Relaxed structures: YSc2Al2N5

One point defect at a time was put into YSc2Al2N5: Al vacancy; Sc vacancy; H interstitial. The perfect cell has 30 atoms. Its lattice was held, and the atoms relaxed.

A neutral Al vacancy in YSc2Al2N5 (C2/m), 30-atom cell, spin-polarized, relaxed in PBE (VASP):
29
Lattice="5.1883 -4.6698 0.0668 5.1883 4.6698 0.0668 -3.6872 0 6.7964" pbc="T T T"
N 0.071 0 0.274
Sc 3.761 0 0.628
Sc 3.753 -3.117 0.653
Sc 3.753 3.117 0.653
N 2.287 -1.581 1.415
N 7.478 0 1.446
N 2.287 1.581 1.415
Al 0.945 0 2.102
Al 6.235 -1.599 2.272
Al 6.235 1.599 2.272
N 4.973 0 2.48
N 4.949 -3.108 2.795
N 4.949 3.108 2.795
Y 3.493 -1.499 3.486
Y 3.493 1.499 3.486
Y 8.481 0 3.559
N 1.832 -2.977 4.083
N 1.832 2.977 4.083
N 1.76 0 4.156
Al 0.573 -1.569 4.802
Al 0.573 1.569 4.802
N -0.847 0 5.469
N 4.269 -1.678 5.619
N 4.269 1.678 5.619
Sc 2.819 -3.134 6.236
Sc 2.894 0 6.233
Sc 2.819 3.134 6.236
N 1.407 -1.568 6.709
N 1.407 1.568 6.709

A neutral Sc vacancy in YSc2Al2N5 (C2/m), 30-atom cell, spin-polarized, relaxed in PBE (VASP):
29
Lattice="5.1883 -4.6698 0.0668 5.1883 4.6698 0.0668 -3.6872 0 6.7964" pbc="T T T"
N 5.142 -1.611 0.101
N 5.142 1.611 0.101
Sc 3.675 -3.165 0.666
Sc 3.845 0 0.693
Sc 3.675 3.165 0.666
N 2.253 -1.571 1.387
N 2.253 1.571 1.387
N 7.452 0 1.549
Al 6.074 -1.519 1.948
Al 6.074 1.519 1.948
Al 0.919 0 2.067
N 4.872 -3.085 2.607
N 4.872 3.085 2.607
N 4.927 0 2.702
Y -1.798 0 3.437
Y 3.343 -1.532 3.531
Y 3.343 1.532 3.531
N 1.593 0 4.024
N 1.838 -3.106 4.281
N 1.838 3.106 4.281
Al 5.782 0 4.936
Al 0.66 -1.522 4.982
Al 0.66 1.522 4.982
N 4.563 -1.659 5.474
N -0.747 0 5.533
N 4.563 1.659 5.474
Sc 2.899 -3.08 6.256
Sc 2.899 3.08 6.256
N 6.667 0 6.897

A neutral H interstitial in YSc2Al2N5 (C2/m), 30-atom cell, spin-polarized, relaxed in PBE (VASP):
31
Lattice="5.1883 -4.6698 0.0668 5.1883 4.6698 0.0668 -3.6872 0 6.7964" pbc="T T T"
Sc 3.781 -3.11 0.69
Sc 3.789 0 0.682
Sc 3.781 3.11 0.69
N 2.241 -1.545 1.414
N 7.468 0 1.443
N 2.241 1.545 1.414
Al 6.166 -1.567 2.201
Al 0.99 0 2.194
Al 6.166 1.567 2.201
N 4.924 0 2.582
N 4.899 -3.108 2.679
N 4.899 3.108 2.679
Y -1.8 0 3.391
Y 3.373 -1.553 3.476
Y 3.373 1.553 3.476
N 1.713 -3.119 4.127
N 1.681 0 4.135
N 1.713 3.119 4.127
H 4.09 0 4.653
Al 0.566 -1.55 4.878
Al 5.883 0 4.922
Al 0.566 1.55 4.878
N -0.812 0 5.477
N 4.376 -1.7 5.597
N 4.376 1.7 5.597
Sc 2.894 0 6.247
Sc 2.891 -3.121 6.273
Sc 2.891 3.121 6.273
N 1.46 -1.552 6.752
N 6.597 0 6.775
N 1.46 1.552 6.752
